Computed properties of NaNbO2S (P4/mmm)

NaNbO2S was derived from KTaO2S (P4/mmm; itself made from KTaO3 by substitution) by replacing K by Na, then replacing Ta by Nb.

Method
Our DFT code relaxed the cell in PBEsol, with our DFT code's soft PAW datasets, plane waves to 420 eV, Gaussian smearing of 0.1 eV. That geometry also served for the hybrid HSE06 (VASP). A copy was also relaxed with the machine-learned potential PET-OMat-S.

Computing times, on virtual CPUs of a shared Intel Xeon (Granite Rapids) server
Method | k-points | One run
PBEsol (our DFT code) | 10×10×8 | 37 s on 1 CPU
r2SCAN (VASP) | 10×10×8 | not given
HSE06 (VASP) | 5×5×4 | not given
PET-OMat-S | n/a | under 1 s on 1 CPU
One run is the wall time to compute the 5-atom cell from scratch, at fixed geometry with those k-points, plus any analysis of its bands, orbitals and charges, which differs between methods.

A machine-learned potential finds that this structure, once disturbed, distorts and gains at least 71 meV per atom. The formation energy's elemental references include the S8 molecule.

Properties
Property | Method and value
Band gap (eV) | PBEsol gives 0.88, HSE06 gives 1.59
Formation energy (eV/atom) | PBEsol gives −1.977
Volume per atom (Å³) | PBEsol gives 15.22, PET-OMat-S gives 15.90
Bulk modulus (GPa) | PET-OMat-S gives 129
Highest TO phonon at Γ (cm⁻¹) | PBEsol gives 440, PET-OMat-S gives 420

In PBEsol the gap is nearly direct; the valence edge is mainly S p; the conduction edge is mainly Nb d.

Stability
At 0 K, PBEsol finds it unstable, with imaginary vibration at the zone centre (down to 192i cm⁻¹).

Structure
The crystal is tetragonal (P4/mmm). Its primitive cell in JSON:
{"lattice_angstrom": [[3.9132, 0.0, 0.0], [0.0, 3.9132, 0.0], [0.0, 0.0, 4.9706]], "species": ["O", "O", "S", "Na", "Nb"], "fractional": [[0.5, 0.0, 0.0], [0.0, 0.5, 0.0], [0.0, 0.0, 0.5], [0.5, 0.5, 0.5], [0.0, 0.0, 0.0]]}

Na has 4 S at 2.77 Å; Nb has 4 O at 1.96 and 2 S at 2.49 Å.